Relaxed structures: Zr3GeO8

In Zr3GeO8, one Ge atom in 4 was replaced by Ru, W or Ir. All runs used one cell of 48 atoms, in which the atoms and the lattice relaxed.

Ru substituting for Ge in Zr3GeO8 (I-42m), 1 in 4, relaxed in r2SCAN:
{"group": "I-4m2", "cell": {"a": 7.108, "c": 20.948}, "sites": [["Ge", "2b", 0, 0, 0.5], ["Ge", "2c", 0, 0.5, 0.25], ["Ge", "2d", 0, 0.5, 0.75], ["O", "8i", 0, 0.1953, 0.8287], ["O", "8i", 0, 0.1967, 0.3299], ["O", "8i", 0, 0.2147, 0.4559], ["O", "8i", 0, 0.2263, 0.9515], ["O", "8i", 0, 0.2874, 0.7055], ["O", "8i", 0, 0.2884, 0.2048], ["O", "8i", 0, 0.2914, 0.0766], ["O", "8i", 0, 0.2997, 0.5808], ["Ru", "2a", 0, 0, 0], ["Zr", "4e", 0, 0, 0.2507], ["Zr", "4f", 0, 0.5, 0.5015], ["Zr", "16j", 0.2485, 0.2497, 0.8748]]}

Ru substituting for Ge in Zr3GeO8 (I-42m), 1 in 4, relaxed in PBEsol:
{"group": "I-4m2", "cell": {"a": 7.083, "c": 20.809}, "sites": [["Ge", "2b", 0, 0, 0.5], ["Ge", "2c", 0, 0.5, 0.25], ["Ge", "2d", 0, 0.5, 0.75], ["O", "8i", 0, 0.1966, 0.8281], ["O", "8i", 0, 0.198, 0.3294], ["O", "8i", 0, 0.2162, 0.4551], ["O", "8i", 0, 0.2266, 0.951], ["O", "8i", 0, 0.2861, 0.7046], ["O", "8i", 0, 0.287, 0.204], ["O", "8i", 0, 0.2893, 0.0758], ["O", "8i", 0, 0.2985, 0.5802], ["Ru", "2a", 0, 0, 0], ["Zr", "4e", 0, 0, 0.2508], ["Zr", "4f", 0, 0.5, 0.5017], ["Zr", "16j", 0.2484, 0.2496, 0.8748]]}

Ru substituting for Ge in Zr3GeO8 (I-42m), 1 in 4, relaxed in r2SCAN+D3(BJ):
{"group": "I-4m2", "cell": {"a": 7.092, "c": 20.872}, "sites": [["Ge", "2b", 0, 0, 0.5], ["Ge", "2c", 0, 0.5, 0.25], ["Ge", "2d", 0, 0.5, 0.75], ["O", "8i", 0, 0.1957, 0.8284], ["O", "8i", 0, 0.1971, 0.3297], ["O", "8i", 0, 0.2147, 0.4557], ["O", "8i", 0, 0.2265, 0.9513], ["O", "8i", 0, 0.2875, 0.7052], ["O", "8i", 0, 0.2884, 0.2046], ["O", "8i", 0, 0.2907, 0.0763], ["O", "8i", 0, 0.2991, 0.5805], ["Ru", "2a", 0, 0, 0], ["Zr", "4e", 0, 0, 0.2507], ["Zr", "4f", 0, 0.5, 0.5016], ["Zr", "16j", 0.2485, 0.2497, 0.8748]]}

Ru substituting for Ge in Zr3GeO8 (I-42m), 1 in 4, relaxed in HSE06:
{"group": "I-4m2", "cell": {"a": 7.085, "c": 20.865}, "sites": [["Ge", "2b", 0, 0, 0.5], ["Ge", "2c", 0, 0.5, 0.25], ["Ge", "2d", 0, 0.5, 0.75], ["O", "8i", 0, 0.1957, 0.8285], ["O", "8i", 0, 0.1971, 0.3299], ["O", "8i", 0, 0.2149, 0.4559], ["O", "8i", 0, 0.2257, 0.9515], ["O", "8i", 0, 0.2872, 0.7053], ["O", "8i", 0, 0.2881, 0.2047], ["O", "8i", 0, 0.2915, 0.0766], ["O", "8i", 0, 0.2995, 0.5807], ["Ru", "2a", 0, 0, 0], ["Zr", "4e", 0, 0, 0.2507], ["Zr", "4f", 0, 0.5, 0.5016], ["Zr", "16j", 0.2484, 0.2497, 0.8748]]}

W substituting for Ge in Zr3GeO8 (I-42m), 1 in 4, spin-polarized, relaxed in r2SCAN:
{"group": "I-4m2", "cell": {"a": 7.12, "c": 20.943}, "sites": [["Ge", "2b", 0, 0, 0.5], ["Ge", "2c", 0, 0.5, 0.25], ["Ge", "2d", 0, 0.5, 0.75], ["O", "8i", 0, 0.195, 0.8286], ["O", "8i", 0, 0.1967, 0.3298], ["O", "8i", 0, 0.2157, 0.4562], ["O", "8i", 0, 0.2312, 0.9513], ["O", "8i", 0, 0.2868, 0.076], ["O", "8i", 0, 0.2876, 0.7055], ["O", "8i", 0, 0.2888, 0.2047], ["O", "8i", 0, 0.2955, 0.5812], ["W", "2a", 0, 0, 0], ["Zr", "4e", 0, 0, 0.2506], ["Zr", "4f", 0, 0.5, 0.5027], ["Zr", "16j", 0.2487, 0.2501, 0.8746]]}

W substituting for Ge in Zr3GeO8 (I-42m), 1 in 4, spin-polarized, relaxed in PBEsol:
{"group": "I-4m2", "cell": {"a": 7.096, "c": 20.803}, "sites": [["Ge", "2b", 0, 0, 0.5], ["Ge", "2c", 0, 0.5, 0.25], ["Ge", "2d", 0, 0.5, 0.75], ["O", "8i", 0, 0.1963, 0.8282], ["O", "8i", 0, 0.1979, 0.3292], ["O", "8i", 0, 0.2171, 0.4553], ["O", "8i", 0, 0.2309, 0.9511], ["O", "8i", 0, 0.2851, 0.0753], ["O", "8i", 0, 0.2861, 0.7048], ["O", "8i", 0, 0.2874, 0.2039], ["O", "8i", 0, 0.2946, 0.5805], ["W", "2a", 0, 0, 0], ["Zr", "4e", 0, 0, 0.2506], ["Zr", "4f", 0, 0.5, 0.5027], ["Zr", "16j", 0.2488, 0.25, 0.8747]]}

W substituting for Ge in Zr3GeO8 (I-42m), 1 in 4, spin-polarized, relaxed in r2SCAN+D3(BJ):
{"group": "I-4m2", "cell": {"a": 7.104, "c": 20.866}, "sites": [["Ge", "2b", 0, 0, 0.5], ["Ge", "2c", 0, 0.5, 0.25], ["Ge", "2d", 0, 0.5, 0.75], ["O", "8i", 0, 0.1954, 0.8283], ["O", "8i", 0, 0.1971, 0.3296], ["O", "8i", 0, 0.2158, 0.456], ["O", "8i", 0, 0.2313, 0.951], ["O", "8i", 0, 0.2862, 0.0756], ["O", "8i", 0, 0.2876, 0.7053], ["O", "8i", 0, 0.2889, 0.2044], ["O", "8i", 0, 0.2949, 0.5809], ["W", "2a", 0, 0, 0], ["Zr", "4e", 0, 0, 0.2506], ["Zr", "4f", 0, 0.5, 0.5027], ["Zr", "16j", 0.2487, 0.25, 0.8746]]}

W substituting for Ge in Zr3GeO8 (I-42m), 1 in 4, spin-polarized, relaxed in HSE06:
{"group": "I-4m2", "cell": {"a": 7.098, "c": 20.856}, "sites": [["Ge", "2b", 0, 0, 0.5], ["Ge", "2c", 0, 0.5, 0.25], ["Ge", "2d", 0, 0.5, 0.75], ["O", "8i", 0, 0.1953, 0.8284], ["O", "8i", 0, 0.1972, 0.3298], ["O", "8i", 0, 0.2162, 0.4562], ["O", "8i", 0, 0.2317, 0.9509], ["O", "8i", 0, 0.2858, 0.0757], ["O", "8i", 0, 0.2874, 0.7054], ["O", "8i", 0, 0.2886, 0.2045], ["O", "8i", 0, 0.295, 0.5811], ["W", "2a", 0, 0, 0], ["Zr", "4e", 0, 0, 0.2507], ["Zr", "4f", 0, 0.5, 0.5029], ["Zr", "16j", 0.2483, 0.2501, 0.8746]]}

Ir substituting for Ge in Zr3GeO8 (I-42m), 1 in 4, spin-polarized, relaxed in r2SCAN:
{"group": "Imm2", "cell": {"a": 7.008, "b": 7.238, "c": 20.961}, "sites": [["Ge", "2a", 0, 0, 0.0015], ["Ge", "2a", 0, 0, 0.5026], ["Ge", "2b", 0, 0.5, 0.7545], ["Ir", "2b", 0, 0.5, 0.2661], ["O", "4c", 0.1978, 0.5, 0.0795], ["O", "4c", 0.1983, 0.5, 0.5797], ["O", "4c", 0.2097, 0, 0.9542], ["O", "4c", 0.2099, 0.5, 0.7069], ["O", "4c", 0.2108, 0, 0.4557], ["O", "4c", 0.2155, 0, 0.3315], ["O", "4c", 0.2156, 0.5, 0.2058], ["O", "4c", 0.2362, 0, 0.8255], ["O", "4d", 0, 0.1936, 0.1689], ["O", "4d", 0, 0.1944, 0.6692], ["O", "4d", 0, 0.2143, 0.0438], ["O", "4d", 0, 0.2143, 0.5443], ["O", "4d", 0, 0.2493, 0.2969], ["O", "4d", 0, 0.2781, 0.7949], ["O", "4d", 0, 0.3054, 0.9205], ["O", "4d", 0, 0.3055, 0.4211], ["Zr", "2a", 0, 0, 0.249], ["Zr", "2a", 0, 0, 0.7463], ["Zr", "2b", 0, 0.5, 0.5], ["Zr", "2b", 0, 0.5, 0.9999], ["Zr", "8e", 0.2485, 0.2458, 0.3753], ["Zr", "8e", 0.2486, 0.2506, 0.1243]]}

Ir substituting for Ge in Zr3GeO8 (I-42m), 1 in 4, spin-polarized, relaxed in PBEsol:
{"group": "Imm2", "cell": {"a": 6.977, "b": 7.223, "c": 20.816}, "sites": [["Ge", "2a", 0, 0, 0.0019], ["Ge", "2a", 0, 0, 0.503], ["Ge", "2b", 0, 0.5, 0.7553], ["Ir", "2b", 0, 0.5, 0.2667], ["O", "4c", 0.1999, 0.5, 0.079], ["O", "4c", 0.2003, 0.5, 0.5791], ["O", "4c", 0.2102, 0.5, 0.706], ["O", "4c", 0.2104, 0, 0.9532], ["O", "4c", 0.2113, 0, 0.4546], ["O", "4c", 0.215, 0.5, 0.2057], ["O", "4c", 0.2188, 0, 0.3302], ["O", "4c", 0.239, 0, 0.8251], ["O", "4d", 0, 0.1937, 0.1693], ["O", "4d", 0, 0.1946, 0.6697], ["O", "4d", 0, 0.2164, 0.5449], ["O", "4d", 0, 0.2164, 0.0444], ["O", "4d", 0, 0.2488, 0.2974], ["O", "4d", 0, 0.2749, 0.7957], ["O", "4d", 0, 0.3049, 0.4216], ["O", "4d", 0, 0.3052, 0.921], ["Zr", "2a", 0, 0, 0.2489], ["Zr", "2a", 0, 0, 0.7465], ["Zr", "2b", 0, 0.5, 0.5], ["Zr", "2b", 0, 0.5, 0.9999], ["Zr", "8e", 0.2484, 0.2458, 0.3753], ["Zr", "8e", 0.2487, 0.2505, 0.1244]]}

Ir substituting for Ge in Zr3GeO8 (I-42m), 1 in 4, spin-polarized, relaxed in r2SCAN+D3(BJ):
{"group": "Imm2", "cell": {"a": 6.993, "b": 7.222, "c": 20.881}, "sites": [["Ge", "2a", 0, 0, 0.0007], ["Ge", "2a", 0, 0, 0.5018], ["Ge", "2b", 0, 0.5, 0.7537], ["Ir", "2b", 0, 0.5, 0.2651], ["O", "4c", 0.1983, 0.5, 0.0784], ["O", "4c", 0.1989, 0.5, 0.5786], ["O", "4c", 0.2095, 0, 0.953], ["O", "4c", 0.2097, 0.5, 0.7057], ["O", "4c", 0.2105, 0, 0.4545], ["O", "4c", 0.2155, 0.5, 0.2046], ["O", "4c", 0.2164, 0, 0.3302], ["O", "4c", 0.2364, 0, 0.8244], ["O", "4d", 0, 0.194, 0.1683], ["O", "4d", 0, 0.1947, 0.6686], ["O", "4d", 0, 0.2144, 0.0431], ["O", "4d", 0, 0.2144, 0.5436], ["O", "4d", 0, 0.2494, 0.2963], ["O", "4d", 0, 0.2777, 0.7942], ["O", "4d", 0, 0.3053, 0.9199], ["O", "4d", 0, 0.3053, 0.4205], ["Zr", "2a", 0, 0, 0.2481], ["Zr", "2a", 0, 0, 0.7456], ["Zr", "2b", 0, 0.5, 0.4992], ["Zr", "2b", 0, 0.5, 0.9991], ["Zr", "8e", 0.2485, 0.2459, 0.3745], ["Zr", "8e", 0.2486, 0.2506, 0.1235]]}

Ir substituting for Ge in Zr3GeO8 (I-42m), 1 in 4, spin-polarized, relaxed in HSE06:
{"group": "Imm2", "cell": {"a": 6.982, "b": 7.219, "c": 20.884}, "sites": [["Ge", "2a", 0, 0, 0.0007], ["Ge", "2a", 0, 0, 0.5018], ["Ge", "2b", 0, 0.5, 0.754], ["Ir", "2b", 0, 0.5, 0.2656], ["O", "4c", 0.1981, 0.5, 0.0785], ["O", "4c", 0.1987, 0.5, 0.5788], ["O", "4c", 0.21, 0, 0.9532], ["O", "4c", 0.21, 0.5, 0.7061], ["O", "4c", 0.2109, 0, 0.4547], ["O", "4c", 0.2154, 0.5, 0.2051], ["O", "4c", 0.2165, 0, 0.3304], ["O", "4c", 0.2392, 0, 0.8245], ["O", "4d", 0, 0.1933, 0.1679], ["O", "4d", 0, 0.1946, 0.6684], ["O", "4d", 0, 0.2145, 0.5435], ["O", "4d", 0, 0.2146, 0.043], ["O", "4d", 0, 0.2491, 0.296], ["O", "4d", 0, 0.2771, 0.7942], ["O", "4d", 0, 0.305, 0.4204], ["O", "4d", 0, 0.3051, 0.9197], ["Zr", "2a", 0, 0, 0.248], ["Zr", "2a", 0, 0, 0.745], ["Zr", "2b", 0, 0.5, 0.4992], ["Zr", "2b", 0, 0.5, 0.9989], ["Zr", "8e", 0.2482, 0.2456, 0.3744], ["Zr", "8e", 0.2485, 0.2507, 0.1234]]}
